Relaxed structures: Sc2InN

A uniaxial stress strained Sc2InN along [0001]. Positive strain is tensile. Indices refer to the conventional cell of the ordered crystal (R-3m). The atoms and the rest of the lattice relaxed, so that the only stress is the imposed one.

Sc2InN (R-3m), relaxed in r2SCAN (VASP):
{"group": "R-3m", "cell": {"a": 3.274, "c": 22.232}, "sites": [["In", "3a", 0, 0, 0], ["N", "3b", 0, 0, 0.5], ["Sc", "6c", 0, 0, 0.2209]]}

Sc2InN (R-3m), relaxed in PBEsol (VASP):
{"group": "R-3m", "cell": {"a": 3.237, "c": 22.13}, "sites": [["In", "3a", 0, 0, 0], ["N", "3b", 0, 0, 0.5], ["Sc", "6c", 0, 0, 0.2206]]}

Sc2InN (R-3m), -1% uniaxial strain along [0001], relaxed in r2SCAN (VASP):
{"group": "R-3m", "cell": {"a": 3.28, "c": 22.012}, "sites": [["In", "3a", 0, 0, 0], ["N", "3b", 0, 0, 0.5], ["Sc", "6c", 0, 0, 0.2212]]}

Sc2InN (R-3m), -1% uniaxial strain along [0001], relaxed in PBEsol (VASP):
{"group": "R-3m", "cell": {"a": 3.243, "c": 21.908}, "sites": [["In", "3a", 0, 0, 0], ["N", "3b", 0, 0, 0.5], ["Sc", "6c", 0, 0, 0.2208]]}

Sc2InN (R-3m), +1% uniaxial strain along [0001], relaxed in r2SCAN (VASP):
{"group": "R-3m", "cell": {"a": 3.269, "c": 22.456}, "sites": [["In", "3a", 0, 0, 0], ["N", "3b", 0, 0, 0.5], ["Sc", "6c", 0, 0, 0.2206]]}

Sc2InN (R-3m), +1% uniaxial strain along [0001], relaxed in PBEsol (VASP):
{"group": "R-3m", "cell": {"a": 3.232, "c": 22.351}, "sites": [["In", "3a", 0, 0, 0], ["N", "3b", 0, 0, 0.5], ["Sc", "6c", 0, 0, 0.2203]]}

Sc2InN (R-3m), +2% uniaxial strain along [0001], relaxed in r2SCAN (VASP):
{"group": "R-3m", "cell": {"a": 3.264, "c": 22.679}, "sites": [["In", "3a", 0, 0, 0], ["N", "3b", 0, 0, 0.5], ["Sc", "6c", 0, 0, 0.2204]]}

Sc2InN (R-3m), +2% uniaxial strain along [0001], relaxed in PBEsol (VASP):
{"group": "R-3m", "cell": {"a": 3.227, "c": 22.572}, "sites": [["In", "3a", 0, 0, 0], ["N", "3b", 0, 0, 0.5], ["Sc", "6c", 0, 0, 0.22]]}

Sc2InN (R-3m), +2% uniaxial strain along [0001], other dimensions held, relaxed in r2SCAN (VASP):
{"group": "R-3m", "cell": {"a": 3.274, "c": 22.679}, "sites": [["In", "3a", 0, 0, 0], ["N", "3b", 0, 0, 0.5], ["Sc", "6c", 0, 0, 0.2203]]}

Sc2InN (R-3m), +2% uniaxial strain along [0001], other dimensions held, relaxed in PBEsol (VASP):
{"group": "R-3m", "cell": {"a": 3.237, "c": 22.572}, "sites": [["In", "3a", 0, 0, 0], ["N", "3b", 0, 0, 0.5], ["Sc", "6c", 0, 0, 0.22]]}
